Monoclinic MgB2Se3S from first principles

This crystal was built from MgB2S4 (I4/m) by replacing 75% of the S by Se in an ordered pattern.

r2SCAN: meta-GGA DFT (our DFT code), gave the structure
HSE06: hybrid DFT (VASP), at the r2SCAN geometry
PBEsol: plane-wave DFT (our DFT code), relaxed for itself

Computing times, on virtual CPUs of a shared AMD EPYC server
Method | k-points | One run
r2SCAN (our DFT code) | 6×6×6 | 66 s on 1 CPU
PBEsol (our DFT code) | 6×6×6 | 56 s on 1 CPU
r2SCAN+D3(BJ)-ATM (our DFT code) | 6×6×6 | 43 s on 1 CPU
HSE06 (VASP) | 3×3×3 | not given
B3LYP+SOC (our DFT code) | 3×3×3 | 2.2 min on 2 CPUs
One run is the wall time to compute the 7-atom cell from scratch, at fixed geometry with those k-points, plus any analysis of its bands, orbitals and charges, which differs between methods.

The formation energy's elemental references include the S8 molecule.

data_MgB2Se3S
_symmetry_space_group_name_H-M 'Cm'
_symmetry_Int_Tables_number 8
_cell_length_a 10.018
_cell_length_b 5.447
_cell_length_c 7.042
_cell_angle_alpha 90
_cell_angle_beta 133.66
_cell_angle_gamma 90
loop_
_atom_site_label
_atom_site_fract_x
_atom_site_fract_y
_atom_site_fract_z
B1 0.4976 0.256 0.5025
Mg1 0.994 0 0.9858
Se1 0.3442 0 0.2002
Se2 0.6524 0 0.8043
Se3 0.1457 0 0.4827
S1 0.8686 0 0.522

Property | Method and value
Band gap (eV) | r2SCAN gives 1.73, HSE06 gives 2.31, PBEsol gives 1.31
Formation energy (eV/atom) | r2SCAN gives −0.520, PBEsol gives −0.436
Volume per atom (Å³) | r2SCAN gives 19.86, PBEsol gives 19.02
Mean static permittivity | r2SCAN gives 9.6, PBEsol gives 13.3
Bulk modulus (GPa) | PBEsol gives 36
Harmonic-mean electron mass (m_e) | r2SCAN gives 0.526, PBEsol gives 0.516

In r2SCAN the gap is indirect; the valence edge is mainly Se p; the conduction edge is mainly B s and Se p.

At 0 K, r2SCAN finds no imaginary vibration at the zone centre. Its r2SCAN energy of mixing from MgB2S4 and MgB2Se4 in the I4/m structure is +3 meV/atom.